Relaxed structures: Ni3Cu

In Ni3Cu, one Ni atom in 27 (next to 4 Cu and 8 Ni) was replaced by Fe or Pd. All runs used one cell of 36 atoms, in which the atoms and the lattice relaxed.

Fe substituting for Ni (next to 4 Cu and 8 Ni) in Ni3Cu (C2/m), 1 in 27, spin-polarized, relaxed in PBEsol:
{"group": "C2/m", "cell": {"a": 12.815, "b": 7.385, "c": 8.549, "beta": 109.22}, "sites": [["Cu", "2c", 0, 0, 0.5], ["Cu", "4h", 0, 0.3336, 0.5], ["Cu", "4i", 0.1666, 0.5, 0.1664], ["Cu", "8j", 0.168, 0.1673, 0.1682], ["Fe", "2a", 0, 0, 0], ["Ni", "4g", 0, 0.3311, 0], ["Ni", "4i", 0.0004, 0.5, 0.753], ["Ni", "4i", 0.1661, 0, 0.9154], ["Ni", "4i", 0.1661, 0.5, 0.6666], ["Ni", "4i", 0.1673, 0, 0.4194], ["Ni", "8j", 0, 0.167, 0.7522], ["Ni", "8j", 0.1656, 0.3332, 0.9136], ["Ni", "8j", 0.1662, 0.166, 0.6664], ["Ni", "8j", 0.1674, 0.3337, 0.4195]]}

Pd substituting for Ni (next to 4 Cu and 8 Ni) in Ni3Cu (C2/m), 1 in 27, spin-polarized, relaxed in PBEsol:
{"group": "C2/m", "cell": {"a": 12.857, "b": 7.416, "c": 8.58, "beta": 109.37}, "sites": [["Cu", "2c", 0, 0, 0.5], ["Cu", "4h", 0, 0.3345, 0.5], ["Cu", "4i", 0.1666, 0.5, 0.1685], ["Cu", "8j", 0.1697, 0.1695, 0.1697], ["Ni", "4g", 0, 0.3384, 0], ["Ni", "4i", 0.0003, 0.5, 0.7517], ["Ni", "4i", 0.166, 0.5, 0.6667], ["Ni", "4i", 0.1673, 0, 0.4187], ["Ni", "4i", 0.1692, 0, 0.9118], ["Ni", "8j", 0.0003, 0.17, 0.7476], ["Ni", "8j", 0.1654, 0.3332, 0.914], ["Ni", "8j", 0.1661, 0.1663, 0.6651], ["Ni", "8j", 0.1677, 0.3338, 0.4207], ["Pd", "2a", 0, 0, 0]]}
